Relaxed structures: Co3Pd

In Co3Pd, the spins of the Co atoms were started parallel, alternating in sign from one plane of Co to the next, or absent. Indices refer to the conventional cell of the ordered crystal (Imm2). On the hexagonal axes of the simpler crystal in which Co and Pd aren't told apart, (100) is of the type {11-20}. The atoms, the lattice and the sizes of the moments relaxed in each state.

Co3Pd (Imm2), spins ferromagnetic, relaxed in PBE (GPAW):
{"group": "Imm2", "cell": {"a": 2.609, "b": 8.348, "c": 4.476}, "sites": [["Co", "2a", 0, 0, 0.6691], ["Co", "4d", 0, 0.2567, 0.328], ["Pd", "2b", 0, 0.5, 0.6749]]}

Co3Pd (Imm2), spins alternating (100) planes, relaxed in PBE (GPAW):
{"group": "Imm2", "cell": {"a": 2.554, "b": 8.465, "c": 4.548}, "sites": [["Co", "2a", 0, 0, 0.6497], ["Co", "4d", 0, 0.2468, 0.3498], ["Pd", "2b", 0, 0.5, 0.6507]]}

Co3Pd (Imm2), no spin, relaxed in PBE (GPAW):
{"group": "Imm2", "cell": {"a": 2.579, "b": 8.278, "c": 4.397}, "sites": [["Co", "2a", 0, 0, 0.6716], ["Co", "4d", 0, 0.2576, 0.3263], ["Pd", "2b", 0, 0.5, 0.6759]]}
